Relaxed structures: TiPd3Au2

In TiPd3Au2, every Pd atom was replaced by Ni or Pt. Each began in the structure of TiPd3Au2, and the atoms and the lattice relaxed within its symmetry.

TiPd3Au2 (Cmmm), relaxed in PBEsol (our DFT code):
{"group": "Cmmm", "cell": {"a": 3.976, "b": 12.016, "c": 3.847}, "sites": [["Au", "4i", 0, 0.3382, 0], ["Pd", "2c", 0, 0.5, 0.5], ["Pd", "4j", 0, 0.161, 0.5], ["Ti", "2a", 0, 0, 0]]}

TiPd3Au2 (Cmmm), relaxed in BEEF-vdW (VASP):
{"group": "Cmmm", "cell": {"a": 4.093, "b": 12.33, "c": 3.916}, "sites": [["Au", "4i", 0, 0.3381, 0], ["Pd", "2c", 0, 0.5, 0.5], ["Pd", "4j", 0, 0.1591, 0.5], ["Ti", "2a", 0, 0, 0]]}

TiPd3Au2 (Cmmm), relaxed in r2SCAN+rVV10 (our DFT code):
{"group": "Cmmm", "cell": {"a": 4.002, "b": 12.067, "c": 3.846}, "sites": [["Au", "4i", 0, 0.338, 0], ["Pd", "2c", 0, 0.5, 0.5], ["Pd", "4j", 0, 0.1601, 0.5], ["Ti", "2a", 0, 0, 0]]}

TiPd3Au2 (Cmmm), relaxed in HSE06 (our DFT code):
{"group": "Cmmm", "cell": {"a": 4.053, "b": 12.157, "c": 3.815}, "sites": [["Au", "4i", 0, 0.3372, 0], ["Pd", "2c", 0, 0.5, 0.5], ["Pd", "4j", 0, 0.158, 0.5], ["Ti", "2a", 0, 0, 0]]}

TiPd3Au2 (Cmmm), relaxed in HISS (our DFT code):
{"group": "Cmmm", "cell": {"a": 4.076, "b": 12.16, "c": 3.78}, "sites": [["Au", "4i", 0, 0.3364, 0], ["Pd", "2c", 0, 0.5, 0.5], ["Pd", "4j", 0, 0.1569, 0.5], ["Ti", "2a", 0, 0, 0]]}

TiNi3Au2 (Cmmm), relaxed in PBEsol (our DFT code):
{"group": "Cmmm", "cell": {"a": 3.832, "b": 11.613, "c": 3.569}, "sites": [["Au", "4i", 0, 0.3376, 0], ["Ni", "2c", 0, 0.5, 0.5], ["Ni", "4j", 0, 0.1585, 0.5], ["Ti", "2a", 0, 0, 0]]}

TiNi3Au2 (Cmmm), relaxed in BEEF-vdW (VASP):
{"group": "Cmmm", "cell": {"a": 3.928, "b": 11.912, "c": 3.624}, "sites": [["Au", "4i", 0, 0.3373, 0], ["Ni", "2c", 0, 0.5, 0.5], ["Ni", "4j", 0, 0.1553, 0.5], ["Ti", "2a", 0, 0, 0]]}

TiNi3Au2 (Cmmm), relaxed in r2SCAN+rVV10 (our DFT code):
{"group": "Cmmm", "cell": {"a": 3.845, "b": 11.653, "c": 3.563}, "sites": [["Au", "4i", 0, 0.3373, 0], ["Ni", "2c", 0, 0.5, 0.5], ["Ni", "4j", 0, 0.1577, 0.5], ["Ti", "2a", 0, 0, 0]]}

TiNi3Au2 (Cmmm), relaxed in HSE06 (our DFT code):
{"group": "Cmmm", "cell": {"a": 3.873, "b": 11.756, "c": 3.55}, "sites": [["Au", "4i", 0, 0.337, 0], ["Ni", "2c", 0, 0.5, 0.5], ["Ni", "4j", 0, 0.1544, 0.5], ["Ti", "2a", 0, 0, 0]]}

TiNi3Au2 (Cmmm), relaxed in HISS (our DFT code):
{"group": "Cmmm", "cell": {"a": 3.881, "b": 11.743, "c": 3.513}, "sites": [["Au", "4i", 0, 0.3365, 0], ["Ni", "2c", 0, 0.5, 0.5], ["Ni", "4j", 0, 0.153, 0.5], ["Ti", "2a", 0, 0, 0]]}

TiPt3Au2 (Cmmm), relaxed in PBEsol (our DFT code):
{"group": "Cmmm", "cell": {"a": 3.97, "b": 12.04, "c": 3.898}, "sites": [["Au", "4i", 0, 0.3379, 0], ["Pt", "2c", 0, 0.5, 0.5], ["Pt", "4j", 0, 0.1605, 0.5], ["Ti", "2a", 0, 0, 0]]}

TiPt3Au2 (Cmmm), relaxed in BEEF-vdW (VASP):
{"group": "Cmmm", "cell": {"a": 4.087, "b": 12.325, "c": 3.941}, "sites": [["Au", "4i", 0, 0.3371, 0], ["Pt", "2c", 0, 0.5, 0.5], ["Pt", "4j", 0, 0.1578, 0.5], ["Ti", "2a", 0, 0, 0]]}

TiPt3Au2 (Cmmm), relaxed in r2SCAN+rVV10 (our DFT code):
{"group": "Cmmm", "cell": {"a": 3.995, "b": 12.079, "c": 3.894}, "sites": [["Au", "4i", 0, 0.3374, 0], ["Pt", "2c", 0, 0.5, 0.5], ["Pt", "4j", 0, 0.1596, 0.5], ["Ti", "2a", 0, 0, 0]]}

TiPt3Au2 (Cmmm), relaxed in HSE06 (our DFT code):
{"group": "Cmmm", "cell": {"a": 4.034, "b": 12.141, "c": 3.866}, "sites": [["Au", "4i", 0, 0.3364, 0], ["Pt", "2c", 0, 0.5, 0.5], ["Pt", "4j", 0, 0.1577, 0.5], ["Ti", "2a", 0, 0, 0]]}

TiPt3Au2 (Cmmm), relaxed in HISS (our DFT code):
{"group": "Cmmm", "cell": {"a": 4.045, "b": 12.119, "c": 3.838}, "sites": [["Au", "4i", 0, 0.3355, 0], ["Pt", "2c", 0, 0.5, 0.5], ["Pt", "4j", 0, 0.1566, 0.5], ["Ti", "2a", 0, 0, 0]]}

TiNi3Au2 (Cmmm), held on the lattice of TiPd3Au2, relaxed in r2SCAN (our DFT code):
{"group": "Cmmm", "cell": {"a": 4.023, "b": 12.131, "c": 3.859}, "sites": [["Au", "4i", 0, 0.3393, 0], ["Ni", "2c", 0, 0.5, 0.5], ["Ni", "4j", 0, 0.1458, 0.5], ["Ti", "2a", 0, 0, 0]]}

TiNi3Au2 (Cmmm), held on the lattice of TiPd3Au2, relaxed in PBEsol (our DFT code):
{"group": "Cmmm", "cell": {"a": 3.976, "b": 12.016, "c": 3.847}, "sites": [["Au", "4i", 0, 0.339, 0], ["Ni", "2c", 0, 0.5, 0.5], ["Ni", "4j", 0, 0.1517, 0.5], ["Ti", "2a", 0, 0, 0]]}

TiNi3Au2 (Cmmm), held on the lattice of TiPd3Au2, relaxed in BEEF-vdW (VASP):
{"group": "Cmmm", "cell": {"a": 4.093, "b": 12.33, "c": 3.916}, "sites": [["Au", "4i", 0, 0.3395, 0], ["Ni", "2c", 0, 0.5, 0.5], ["Ni", "4j", 0, 0.1433, 0.5], ["Ti", "2a", 0, 0, 0]]}

TiNi3Au2 (Cmmm), held on the lattice of TiPd3Au2, relaxed in r2SCAN+rVV10 (our DFT code):
{"group": "Cmmm", "cell": {"a": 4.002, "b": 12.067, "c": 3.846}, "sites": [["Au", "4i", 0, 0.3389, 0], ["Ni", "2c", 0, 0.5, 0.5], ["Ni", "4j", 0, 0.1485, 0.5], ["Ti", "2a", 0, 0, 0]]}

TiNi3Au2 (Cmmm), held on the lattice of TiPd3Au2, relaxed in HSE06 (our DFT code):
{"group": "Cmmm", "cell": {"a": 4.054, "b": 12.159, "c": 3.813}, "sites": [["Au", "4i", 0, 0.3389, 0], ["Ni", "2c", 0, 0.5, 0.5], ["Ni", "4j", 0, 0.143, 0.5], ["Ti", "2a", 0, 0, 0]]}

TiNi3Au2 (Cmmm), held on the lattice of TiPd3Au2, relaxed in HISS (our DFT code):
{"group": "Cmmm", "cell": {"a": 4.078, "b": 12.165, "c": 3.777}, "sites": [["Au", "4i", 0, 0.3383, 0], ["Ni", "2c", 0, 0.5, 0.5], ["Ni", "4j", 0, 0.1406, 0.5], ["Ti", "2a", 0, 0, 0]]}
